Relaxed structures: TaMnFeSn

One point defect at a time was put into TaMnFeSn: Mn vacancy; Fe-on-Sn antisite. The perfect cell has 32 atoms. Its lattice was held, and the atoms relaxed.

TaMnFeSn (F-43m), relaxed in PBEsol:
{"group": "F-43m", "cell": {"a": 6.065}, "sites": [["Fe", "4c", 0.25, 0.25, 0.25], ["Mn", "4d", 0.25, 0.25, 0.75], ["Sn", "4b", 0, 0, 0.5], ["Ta", "4a", 0, 0, 0]]}

TaMnFeSn (F-43m), relaxed in r2SCAN+rVV10:
{"group": "F-43m", "cell": {"a": 6.075}, "sites": [["Fe", "4c", 0.25, 0.25, 0.25], ["Mn", "4d", 0.25, 0.25, 0.75], ["Sn", "4b", 0, 0, 0.5], ["Ta", "4a", 0, 0, 0]]}

A neutral Mn vacancy in TaMnFeSn (F-43m), 32-atom cell, spin-polarized, relaxed in r2SCAN (doubtful):
{"group": "F-43m", "cell": {"a": 12.185}, "sites": [["Fe", "4a", 0, 0, 0], ["Fe", "4b", 0, 0, 0.5], ["Fe", "24g", 0.0031, 0.25, 0.25], ["Mn", "4c", 0.25, 0.25, 0.25], ["Mn", "24f", 0, 0, 0.2494], ["Sn", "16e", 0.1245, 0.1245, 0.3755], ["Sn", "16e", 0.1303, 0.1303, 0.8697], ["Ta", "16e", 0.1245, 0.1245, 0.1245], ["Ta", "16e", 0.1275, 0.1275, 0.6275]]}

A neutral Mn vacancy in TaMnFeSn (F-43m), 32-atom cell, spin-polarized, relaxed in PBEsol (doubtful):
{"group": "F-43m", "cell": {"a": 12.131}, "sites": [["Fe", "4a", 0, 0, 0], ["Fe", "4b", 0, 0, 0.5], ["Fe", "24g", 0.0014, 0.25, 0.25], ["Mn", "4c", 0.25, 0.25, 0.25], ["Mn", "24f", 0, 0, 0.25], ["Sn", "16e", 0.1257, 0.1257, 0.3743], ["Sn", "16e", 0.1297, 0.1297, 0.8703], ["Ta", "16e", 0.1243, 0.1243, 0.1243], ["Ta", "16e", 0.1251, 0.1251, 0.6251]]}

A neutral Mn vacancy in TaMnFeSn (F-43m), 32-atom cell, spin-polarized, relaxed in r2SCAN+rVV10 (doubtful):
{"group": "F-43m", "cell": {"a": 12.15}, "sites": [["Fe", "4a", 0, 0, 0], ["Fe", "4b", 0, 0, 0.5], ["Fe", "24g", 0.0034, 0.25, 0.25], ["Mn", "4c", 0.25, 0.25, 0.25], ["Mn", "24f", 0, 0, 0.2494], ["Sn", "16e", 0.1244, 0.1244, 0.3756], ["Sn", "16e", 0.1303, 0.1303, 0.8697], ["Ta", "16e", 0.1245, 0.1245, 0.1245], ["Ta", "16e", 0.1276, 0.1276, 0.6276]]}

A neutral Fe-on-Sn antisite in TaMnFeSn (F-43m), 32-atom cell, spin-polarized, relaxed in r2SCAN:
{"group": "F-43m", "cell": {"a": 12.185}, "sites": [["Fe", "4d", 0.25, 0.25, 0.75], ["Fe", "16e", 0.1243, 0.1243, 0.3757], ["Fe", "16e", 0.1338, 0.1338, 0.8662], ["Mn", "16e", 0.1246, 0.1246, 0.1246], ["Mn", "16e", 0.1311, 0.1311, 0.6311], ["Sn", "4c", 0.25, 0.25, 0.25], ["Sn", "24f", 0, 0, 0.2495], ["Ta", "4a", 0, 0, 0], ["Ta", "4b", 0, 0, 0.5], ["Ta", "24g", 0.0022, 0.25, 0.25]]}

A neutral Fe-on-Sn antisite in TaMnFeSn (F-43m), 32-atom cell, spin-polarized, relaxed in PBEsol (doubtful):
{"group": "F-43m", "cell": {"a": 12.131}, "sites": [["Fe", "4d", 0.25, 0.25, 0.75], ["Fe", "16e", 0.1237, 0.1237, 0.3763], ["Fe", "16e", 0.1278, 0.1278, 0.8722], ["Mn", "16e", 0.1245, 0.1245, 0.1245], ["Mn", "16e", 0.1291, 0.1291, 0.6291], ["Sn", "4c", 0.25, 0.25, 0.25], ["Sn", "24f", 0, 0, 0.2497], ["Ta", "4a", 0, 0, 0], ["Ta", "4b", 0, 0, 0.5], ["Ta", "24g", 0.0032, 0.25, 0.75]]}

A neutral Fe-on-Sn antisite in TaMnFeSn (F-43m), 32-atom cell, spin-polarized, relaxed in r2SCAN+rVV10:
{"group": "F-43m", "cell": {"a": 12.15}, "sites": [["Fe", "4d", 0.25, 0.25, 0.75], ["Fe", "16e", 0.1243, 0.1243, 0.3757], ["Fe", "16e", 0.1336, 0.1336, 0.8664], ["Mn", "16e", 0.1247, 0.1247, 0.1247], ["Mn", "16e", 0.131, 0.131, 0.631], ["Sn", "4c", 0.25, 0.25, 0.25], ["Sn", "24f", 0, 0, 0.2496], ["Ta", "4a", 0, 0, 0], ["Ta", "4b", 0, 0, 0.5], ["Ta", "24g", 0.0022, 0.25, 0.25]]}
